Relaxed structures: CeAg2Si2

In CeAg2Si2, every Ce atom was replaced by Sr, Gd or Tb. Each began in the structure of CeAg2Si2, and the atoms and the lattice relaxed within its symmetry.

CeAg2Si2 (I4/mmm), spin-polarized, relaxed in PBEsol (VASP):
{"group": "I4/mmm", "cell": {"a": 4.174, "c": 10.545}, "sites": [["Ag", "4d", 0, 0.5, 0.25], ["Ce", "2a", 0, 0, 0], ["Si", "4e", 0, 0, 0.3908]]}
